Cd5SSe4 (Imm2)

The starting structure is that of CdSe (F-43m), with 1/5 of the Se replaced by S in one ordered arrangement.

r2SCAN: meta-GGA DFT (our DFT code), gave the structure
PBE: plane-wave DFT (our DFT code), relaxed for itself
PET-OMat-S: machine-learned potential, relaxed for itself

Computing times, on virtual CPUs of a shared Intel Xeon (Granite Rapids) server
Method | k-points | One run
r2SCAN (our DFT code) | 6×6×6 | 89 s on 8 CPUs
r2SCAN (VASP) | 6×6×6 | not given
PBE (our DFT code) | 6×6×6 | 91 s on 4 CPUs
r2SCAN+D3(BJ)-ATM (our DFT code) | 6×6×6 | 3.5 min on 2 CPUs
PET-OMat-S | n/a | under 1 s on 1 CPU
One run is the wall time to compute the 10-atom cell from scratch, at fixed geometry with those k-points, plus any analysis of its bands, orbitals and charges, which differs between methods.

The formation energy's elemental references include the S8 molecule.

data_Cd5SSe4
_symmetry_space_group_name_H-M 'Imm2'
_symmetry_Int_Tables_number 44
_cell_length_a 4.301
_cell_length_b 21.515
_cell_length_c 6.076
_cell_angle_alpha 90
_cell_angle_beta 90
_cell_angle_gamma 90
loop_
_atom_site_label
_atom_site_fract_x
_atom_site_fract_y
_atom_site_fract_z
S1 0.5 0 0.249
Se1 0 0.0979 0.7511
Se2 0 0.3019 0.7497
Cd1 0 0 0.0177
Cd2 0 0.404 0.9961
Cd3 0 0.2003 0.9948

At 0 K, PET-OMat-S finds no imaginary vibration in a supercell of 80 atoms.

Band gap (eV): r2SCAN gives 1.09, PBE gives 0.55
Formation energy (eV/atom): r2SCAN gives −0.773, PBE gives −0.633, PET-OMat-S gives −0.627
Volume per atom (Å³): r2SCAN gives 28.11, PBE gives 28.95, PET-OMat-S gives 29.11
Bulk modulus (GPa): PET-OMat-S gives 46
Harmonic-mean electron mass (m_e): r2SCAN gives 0.104
Harmonic-mean hole mass (m_e): r2SCAN gives 0.26

In r2SCAN the gap is direct; the valence edge is mainly Se p; the conduction edge is mainly Cd s and Se s.